Tetragonal Ba2I3Br from first principles

This crystal was modelled from BaI2 (R-3m) by replacing 25% of the I by Br in an ordered pattern.

How was it computed?
We optimised the atoms and lattice with plane-wave r2SCAN+D3(BJ) in our DFT code, keeping the symmetry. For comparison we relaxed it with the hybrid HSE06+D3 (VASP) and rVV10 (Quantum ESPRESSO).

Computing times, on virtual CPUs of a shared Intel Xeon server
Method | k-points | One run
r2SCAN+D3(BJ) (our DFT code) | 4×4×3 | 1.7 min on 1 CPU
r2SCAN+D3(BJ) (GPAW) | 4×4×3 | not given
rVV10 (Quantum ESPRESSO) | 4×4×3 | not given
LAK (VASP) | 4×4×3 | not given
HSE06+D3 (VASP) | 3×3×2 | not given
HSE06+BSE (VASP) | 5×5×3 | not given
One run is the wall time to compute the 6-atom cell from scratch, at fixed geometry with those k-points, plus any analysis of its bands, orbitals and charges, which differs between methods. Semilocal runs correct the energies, forces and stresses of HSE06+D3 (VASP) for a coarse k-mesh, and a single run's time leaves them out. The time of a method with +BSE in its name includes its semilocal bands and screening, but not the run whose gap it borrows.

Spin-orbit coupling is left out of the properties listed below, though the crystal holds I. The formation energy's elemental references include the Br2 molecule and the I2 molecule. HSE06+D3 (VASP): In tests on layered crystals, this functional mostly had a layer's own lattice within 1%, but put the layers 2 to 3% too far apart. The HSE06+D3 k-mesh is coarse, which can put its gap about 0.05 eV off.

Where are the atoms?
{"space_group": "P-4m2 (No. 115)", "abc_angstrom": [5.75, 5.75, 8.135], "angles": [90, 90, 90], "sites": [["Br", "1c", 0.5, 0.5, 0.5], ["I", "1a", 0, 0, 0], ["I", "1b", 0.5, 0.5, 0], ["I", "1d", 0, 0, 0.5], ["Ba", "2g", 0, 0.5, 0.2583]]}

Ba has 2 Br at 3.48 and 6 I at 3.48 to 3.56 Å.

What is known of its stability?
At 0 K, r2SCAN+D3(BJ) finds no imaginary vibration at the zone centre. Its r2SCAN+D3(BJ) energy of mixing from BaI2 and BaBr2 in the Fm-3m structure is +19 meV/atom.

What does the calculation predict?
Property | r2SCAN+D3(BJ) | HSE06+D3 | rVV10
Band gap (eV) | 4.07 | 4.61 | 3.34
Formation energy (eV/atom) | −2.414 | n/a | −2.242
Volume per atom (Å³) | 44.82 | 44.77 | 45.15
Harmonic-mean hole mass (m_e) | 0.80 | n/a | n/a

In r2SCAN+D3(BJ) the gap is direct in this ordered cell; the valence edge is mainly I p; the conduction edge is mainly Ba d. Excitons were added by the Bethe-Salpeter equation (HSE06+BSE, in VASP), on PBEsol bands moved rigidly to the gap of HSE06+D3. The equation's k-mesh and limited bands can put its refractive index 5% off, or 10% near the absorption edge. HSE06's gap is often 1 to 3 eV too narrow in a wide-gap crystal, and about 1 eV in a thin film, which puts the excitons too low by as much, and an index up to 15% too high. In HSE06+BSE, the mean refractive index at 589 nm is 2.16. The cohesive energies that follow leave out zero-point motion and spin-orbit coupling. Auxiliary-field quantum Monte Carlo (AFQMC, in our DFT code with VASP) gives a cohesive energy of 3.76 ± 0.11 eV/atom at the r2SCAN+D3(BJ) geometry, while PBEsol gives 3.67, r2SCAN gives 3.70, Hartree-Fock gives 2.81 and the RPA on Hartree-Fock's orbitals gives 3.58.